Relaxed structures: Cu2HgSiTe4

A uniaxial stress strained Cu2HgSiTe4 along [100]. Positive strain is tensile. The atoms and the rest of the lattice relaxed, so that the only stress is the imposed one.

Cu2HgSiTe4 (I-42m), -2% uniaxial strain along [100], relaxed in HSE06 (VASP):
{"group": "I222", "cell": {"a": 6.03, "b": 6.195, "c": 12.012}, "sites": [["Cu", "4j", 0, 0.5, 0.251], ["Hg", "2a", 0, 0, 0], ["Si", "2c", 0, 0, 0.5], ["Te", "8k", 0.2289, 0.2277, 0.6326]]}

Cu2HgSiTe4 (I-42m), -2% uniaxial strain along [100], relaxed in PBEsol (GPAW):
{"group": "I222", "cell": {"a": 5.975, "b": 6.14, "c": 11.861}, "sites": [["Cu", "4j", 0, 0.5, 0.2509], ["Hg", "2a", 0, 0, 0], ["Si", "2c", 0, 0, 0.5], ["Te", "8k", 0.2311, 0.2302, 0.6361]]}

Cu2HgSiTe4 (I-42m), -2% uniaxial strain along [100], relaxed in r2SCAN (VASP):
{"group": "I222", "cell": {"a": 6.03, "b": 6.194, "c": 11.942}, "sites": [["Cu", "4j", 0, 0.5, 0.251], ["Hg", "2a", 0, 0, 0], ["Si", "2c", 0, 0, 0.5], ["Te", "8k", 0.2295, 0.2285, 0.635]]}

Cu2HgSiTe4 (I-42m), -1% uniaxial strain along [100], relaxed in HSE06 (VASP):
{"group": "I222", "cell": {"a": 6.091, "b": 6.174, "c": 11.967}, "sites": [["Cu", "4j", 0, 0.5, 0.2506], ["Hg", "2a", 0, 0, 0], ["Si", "2c", 0, 0, 0.5], ["Te", "8k", 0.2285, 0.2279, 0.6327]]}

Cu2HgSiTe4 (I-42m), -1% uniaxial strain along [100], relaxed in PBEsol (GPAW):
{"group": "I222", "cell": {"a": 6.035, "b": 6.118, "c": 11.811}, "sites": [["Cu", "4j", 0, 0.5, 0.2505], ["Hg", "2a", 0, 0, 0], ["Si", "2c", 0, 0, 0.5], ["Te", "8k", 0.2309, 0.2303, 0.6363]]}

Cu2HgSiTe4 (I-42m), -1% uniaxial strain along [100], relaxed in r2SCAN (VASP):
{"group": "I222", "cell": {"a": 6.091, "b": 6.174, "c": 11.892}, "sites": [["Cu", "4j", 0, 0.5, 0.2506], ["Hg", "2a", 0, 0, 0], ["Si", "2c", 0, 0, 0.5], ["Te", "8k", 0.2292, 0.2286, 0.6351]]}

Cu2HgSiTe4 (I-42m), +1% uniaxial strain along [100], relaxed in HSE06 (VASP):
{"group": "I222", "cell": {"a": 6.133, "b": 6.214, "c": 11.874}, "sites": [["Cu", "4j", 0, 0.5, 0.2506], ["Hg", "2a", 0, 0, 0], ["Si", "2c", 0, 0, 0.5], ["Te", "8k", 0.2283, 0.2277, 0.367]]}

Cu2HgSiTe4 (I-42m), +1% uniaxial strain along [100], relaxed in PBEsol (GPAW):
{"group": "I222", "cell": {"a": 6.075, "b": 6.157, "c": 11.712}, "sites": [["Cu", "4j", 0, 0.5, 0.2505], ["Hg", "2a", 0, 0, 0], ["Si", "2c", 0, 0, 0.5], ["Te", "8k", 0.2307, 0.2302, 0.3635]]}

Cu2HgSiTe4 (I-42m), +1% uniaxial strain along [100], relaxed in r2SCAN (VASP):
{"group": "I222", "cell": {"a": 6.132, "b": 6.214, "c": 11.793}, "sites": [["Cu", "4j", 0, 0.5, 0.2505], ["Hg", "2a", 0, 0, 0], ["Si", "2c", 0, 0, 0.5], ["Te", "8k", 0.229, 0.2284, 0.3646]]}

Cu2HgSiTe4 (I-42m), +2% uniaxial strain along [100], relaxed in HSE06 (VASP):
{"group": "I222", "cell": {"a": 6.105, "b": 6.276, "c": 11.812}, "sites": [["Cu", "4j", 0, 0.5, 0.2512], ["Hg", "2a", 0, 0, 0], ["Si", "2c", 0, 0, 0.5], ["Te", "8k", 0.2285, 0.2272, 0.3668]]}

Cu2HgSiTe4 (I-42m), +2% uniaxial strain along [100], relaxed in PBEsol (GPAW):
{"group": "I222", "cell": {"a": 6.057, "b": 6.218, "c": 11.661}, "sites": [["Cu", "4j", 0, 0.5, 0.251], ["Hg", "2a", 0, 0, 0], ["Si", "2c", 0, 0, 0.5], ["Te", "8k", 0.2309, 0.2298, 0.3633]]}

Cu2HgSiTe4 (I-42m), +2% uniaxial strain along [100], relaxed in r2SCAN (VASP):
{"group": "I222", "cell": {"a": 6.114, "b": 6.276, "c": 11.746}, "sites": [["Cu", "4j", 0, 0.5, 0.251], ["Hg", "2a", 0, 0, 0], ["Si", "2c", 0, 0, 0.5], ["Te", "8k", 0.2291, 0.228, 0.3645]]}

Cu2HgSiTe4 (I-42m), +2% uniaxial strain along [100], other dimensions held, relaxed in HSE06 (VASP):
{"group": "I222", "cell": {"a": 6.153, "b": 6.276, "c": 11.913}, "sites": [["Cu", "4j", 0, 0.5, 0.2507], ["Hg", "2a", 0, 0, 0], ["Si", "2c", 0, 0, 0.5], ["Te", "8k", 0.2281, 0.2272, 0.3672]]}

Cu2HgSiTe4 (I-42m), +2% uniaxial strain along [100], other dimensions held, relaxed in PBEsol (GPAW):
{"group": "I222", "cell": {"a": 6.096, "b": 6.218, "c": 11.761}, "sites": [["Cu", "4j", 0, 0.5, 0.2507], ["Hg", "2a", 0, 0, 0], ["Si", "2c", 0, 0, 0.5], ["Te", "8k", 0.2306, 0.2298, 0.3635]]}

Cu2HgSiTe4 (I-42m), +2% uniaxial strain along [100], other dimensions held, relaxed in r2SCAN (VASP):
{"group": "I222", "cell": {"a": 6.153, "b": 6.276, "c": 11.841}, "sites": [["Cu", "4j", 0, 0.5, 0.2507], ["Hg", "2a", 0, 0, 0], ["Si", "2c", 0, 0, 0.5], ["Te", "8k", 0.2288, 0.2279, 0.3648]]}
